Relaxed structures: NiCu4

Shear strain was applied to NiCu4 between [1-100] and [0001]. The strain is the decrease of the right angle between them, in hundredths of a radian. Indices refer to the conventional cell of the ordered crystal (R-3m). On the cubic axes of the simpler crystal in which Ni and Cu aren't told apart, [0001] is of the type <111> and [1-100] is of the type <211>. Only the atoms relaxed in the strained cells.

NiCu4 (R-3m), +1.2% shear strain between [1-100] and [0001], relaxed in PBEsol (Quantum ESPRESSO):
{"group": "C2/m", "cell": {"a": 4.321, "b": 2.495, "c": 10.319, "beta": 97.34}, "sites": [["Cu", "4i", 0.1019, 0.5, 0.8031], ["Cu", "4i", 0.2008, 0, 0.6012], ["Ni", "2a", 0, 0, 0]]}

NiCu4 (R-3m), +2.4% shear strain between [1-100] and [0001], relaxed in PBEsol (Quantum ESPRESSO):
{"group": "C2/m", "cell": {"a": 4.321, "b": 2.495, "c": 10.303, "beta": 96.66}, "sites": [["Cu", "4i", 0.1028, 0.5, 0.803], ["Cu", "4i", 0.2012, 0, 0.6012], ["Ni", "2a", 0, 0, 0]]}

NiCu4 (R-3m), +3.6% shear strain between [1-100] and [0001], relaxed in PBEsol (Quantum ESPRESSO):
{"group": "C2/m", "cell": {"a": 4.322, "b": 2.495, "c": 10.286, "beta": 95.98}, "sites": [["Cu", "4i", 0.1041, 0.5, 0.8029], ["Cu", "4i", 0.2018, 0, 0.601], ["Ni", "2a", 0, 0, 0]]}
